Relaxed structures: Na2BaMnP2O8

In Na2BaMnP2O8, every Ba atom was replaced by Ca, Sr or Pb. Each began in the structure of Na2BaMnP2O8, and the atoms and the lattice relaxed within its symmetry.

Na2BaMnP2O8 (P-3m1), spin-polarized, unstable to distortion according to a learned potential, relaxed in HSE06 (VASP):
{"group": "P-3m1", "cell": {"a": 5.416, "c": 7.065}, "sites": [["Ba", "1a", 0, 0, 0], ["Mn", "1b", 0, 0, 0.5], ["Na", "2d", "1/3", "2/3", 0.3126], ["O", "2d", "1/3", "2/3", 0.9819], ["O", "6i", 0.1798, 0.3596, 0.6898], ["P", "2d", "1/3", "2/3", 0.7669]]}

Na2BaMnP2O8 (P-3m1), spin-polarized, unstable to distortion according to a learned potential, relaxed in PBEsol (VASP):
{"group": "P-3m1", "cell": {"a": 5.394, "c": 7.005}, "sites": [["Ba", "1a", 0, 0, 0], ["Mn", "1b", 0, 0, 0.5], ["Na", "2d", "1/3", "2/3", 0.3197], ["O", "2d", "1/3", "2/3", 0.9878], ["O", "6i", 0.1779, 0.3558, 0.6894], ["P", "2d", "1/3", "2/3", 0.769]]}

Na2BaMnP2O8 (P-3m1), spin-polarized, unstable to distortion according to a learned potential, relaxed in r2SCAN (VASP):
{"group": "P-3m1", "cell": {"a": 5.407, "c": 7.008}, "sites": [["Ba", "1a", 0, 0, 0], ["Mn", "1b", 0, 0, 0.5], ["Na", "2d", "1/3", "2/3", 0.3198], ["O", "2d", "1/3", "2/3", 0.9854], ["O", "6i", 0.1795, 0.359, 0.6889], ["P", "2d", "1/3", "2/3", 0.7681]]}

Na2CaMnP2O8 (P-3m1), spin-polarized, unstable to distortion according to a learned potential, relaxed in PBEsol (VASP):
{"group": "P-3m1", "cell": {"a": 5.302, "c": 6.673}, "sites": [["Ca", "1a", 0, 0, 0], ["Mn", "1b", 0, 0, 0.5], ["Na", "2d", "1/3", "2/3", 0.3412], ["O", "2d", "1/3", "2/3", 0.0179], ["O", "6i", 0.1749, 0.3498, 0.7071], ["P", "2d", "1/3", "2/3", 0.7911]]}

Na2CaMnP2O8 (P-3m1), spin-polarized, unstable to distortion according to a learned potential, relaxed in r2SCAN (VASP):
{"group": "P-3m1", "cell": {"a": 5.305, "c": 6.656}, "sites": [["Ca", "1a", 0, 0, 0], ["Mn", "1b", 0, 0, 0.5], ["Na", "2d", "1/3", "2/3", 0.3422], ["O", "2d", "1/3", "2/3", 0.0171], ["O", "6i", 0.1763, 0.3527, 0.7072], ["P", "2d", "1/3", "2/3", 0.7911]]}

Na2SrMnP2O8 (P-3m1), spin-polarized, unstable to distortion according to a learned potential, relaxed in PBEsol (VASP):
{"group": "P-3m1", "cell": {"a": 5.343, "c": 6.827}, "sites": [["Mn", "1b", 0, 0, 0.5], ["Na", "2d", "1/3", "2/3", 0.3299], ["O", "2d", "1/3", "2/3", 0.0038], ["O", "6i", 0.1763, 0.3526, 0.6987], ["P", "2d", "1/3", "2/3", 0.7806], ["Sr", "1a", 0, 0, 0]]}

Na2SrMnP2O8 (P-3m1), spin-polarized, unstable to distortion according to a learned potential, relaxed in r2SCAN (VASP):
{"group": "P-3m1", "cell": {"a": 5.348, "c": 6.811}, "sites": [["Mn", "1b", 0, 0, 0.5], ["Na", "2d", "1/3", "2/3", 0.3314], ["O", "2d", "1/3", "2/3", 0.003], ["O", "6i", 0.1778, 0.3556, 0.6987], ["P", "2d", "1/3", "2/3", 0.7806], ["Sr", "1a", 0, 0, 0]]}

Na2PbMnP2O8 (P-3m1), spin-polarized, unstable to distortion according to a learned potential, relaxed in PBEsol (VASP):
{"group": "P-3m1", "cell": {"a": 5.364, "c": 6.858}, "sites": [["Mn", "1b", 0, 0, 0.5], ["Na", "2d", "1/3", "2/3", 0.3253], ["O", "2d", "1/3", "2/3", 0.0008], ["O", "6i", 0.177, 0.354, 0.6958], ["P", "2d", "1/3", "2/3", 0.7787], ["Pb", "1a", 0, 0, 0]]}

Na2PbMnP2O8 (P-3m1), spin-polarized, unstable to distortion according to a learned potential, relaxed in r2SCAN (VASP):
{"group": "P-3m1", "cell": {"a": 5.372, "c": 6.848}, "sites": [["Mn", "1b", 0, 0, 0.5], ["Na", "2d", "1/3", "2/3", 0.3246], ["O", "2d", "1/3", "2/3", 0.9992], ["O", "6i", 0.1785, 0.3569, 0.6958], ["P", "2d", "1/3", "2/3", 0.7781], ["Pb", "1a", 0, 0, 0]]}

Na2SrMnP2O8 (P-3m1), held on the lattice of Na2BaMnP2O8, spin-polarized, relaxed in HSE06 (VASP):
{"group": "P-3m1", "cell": {"a": 5.416, "c": 7.065}, "sites": [["Mn", "1b", 0, 0, 0.5], ["Na", "2d", "1/3", "2/3", 0.3091], ["O", "2d", "1/3", "2/3", 0.9892], ["O", "6i", 0.1787, 0.3573, 0.6988], ["P", "2d", "1/3", "2/3", 0.7747], ["Sr", "1a", 0, 0, 0]]}

Na2SrMnP2O8 (P-3m1), held on the lattice of Na2BaMnP2O8, spin-polarized, relaxed in PBEsol (VASP):
{"group": "P-3m1", "cell": {"a": 5.394, "c": 7.006}, "sites": [["Mn", "1b", 0, 0, 0.5], ["Na", "2d", "1/3", "2/3", 0.3174], ["O", "2d", "1/3", "2/3", 0.9948], ["O", "6i", 0.1767, 0.3533, 0.6984], ["P", "2d", "1/3", "2/3", 0.7766], ["Sr", "1a", 0, 0, 0]]}

Na2SrMnP2O8 (P-3m1), held on the lattice of Na2BaMnP2O8, spin-polarized, relaxed in r2SCAN (VASP):
{"group": "P-3m1", "cell": {"a": 5.407, "c": 7.01}, "sites": [["Mn", "1b", 0, 0, 0.5], ["Na", "2d", "1/3", "2/3", 0.3176], ["O", "2d", "1/3", "2/3", 0.9932], ["O", "6i", 0.1782, 0.3565, 0.6985], ["P", "2d", "1/3", "2/3", 0.7763], ["Sr", "1a", 0, 0, 0]]}
